Crystal record: Co8NiAg (P3m1)

The starting structure is that of Co (P6_3/mmc), with 1/10 of the Co replaced by Ni and 1/10 of the Co replaced by Ag in one ordered arrangement.

Our DFT code relaxed the cell in r2SCAN, with our DFT code's soft PAW datasets, plane waves to 500 eV, Gaussian smearing of 0.1 eV. That geometry also served for PBEsol+SOC (VASP). A copy was also relaxed with PBEsol (our DFT code).

Computing times, on virtual CPUs of a shared Intel Xeon server
Method | k-points | One run
r2SCAN (our DFT code) | 16×16×2 | 3.1 min on 6 CPUs
r2SCAN (VASP) | 16×16×2 | not given
PBEsol (our DFT code) | 16×16×2 | 3.3 min on 2 CPUs
PBEsol+SOC (VASP) | 16×16×2 | not given
OFR2 (VASP) | 16×16×2 | not given
r2SCAN+rVV10 (our DFT code) | 16×16×2 | 3.7 min on 2 CPUs
HSEsol (our DFT code) | 15×15×2 | 4.3 min on 16 CPUs
HSE06 (our DFT code) | 15×15×2 | 4 min on 16 CPUs
PBEsol+DMFT (w2dynamics) | 20×20×2 | not given
One run is the wall time to compute the 10-atom cell from scratch, at fixed geometry with those k-points, plus any analysis of its bands, orbitals and charges, which differs between methods. DMFT's k-points and times are for primitive cells, which can have fewer atoms, and one run covers its bands and all the iterations of its loop.

r2SCAN tends to overstate a metal's moments. The density of states is a broadened average over interpolated bands, and can be 20% or more from the value at the Fermi level itself. Bulk Co8NiAg was computed with parallel spins. At its relaxed geometry under PBEsol, one antiparallel start ends within 15 meV per magnetic atom, so the true order is left open.

Trigonal, P3m1 (No. 156), with a = 2.526 Å, c = 20.635 Å
Co 1c (2/3, 1/3, 0.1656), 1b (1/3, 2/3, 0.2585), 1c (2/3, 1/3, 0.3586), 1b (1/3, 2/3, 0.4526), 1c (2/3, 1/3, 0.5521), 1b (1/3, 2/3, 0.6458), 1b (1/3, 2/3, 0.8407), 1c (2/3, 1/3, 0.9335)
Ni 1c (2/3, 1/3, 0.7429)
Ag 1b (1/3, 2/3, 0.0496)

Formation energy (eV/atom): r2SCAN gives 0.106, PBEsol gives 0.119
Density of states within 0.4 eV of E_F (states/eV per atom): r2SCAN gives 0.68, PBEsol gives 0.92, PBEsol+SOC gives 0.94

The hybrid HSE06 in our DFT code disagrees on the density of states within 0.4 eV of E_F, giving 0.22 states/eV per atom. The hybrid HSEsol in our DFT code disagrees on the density of states within 0.4 eV of E_F, giving 0.24 states/eV per atom.

At 0 K, the machine-learned potential PET-OMat-S finds no imaginary vibration at the zone centre. In r2SCAN it is unstable against its elements.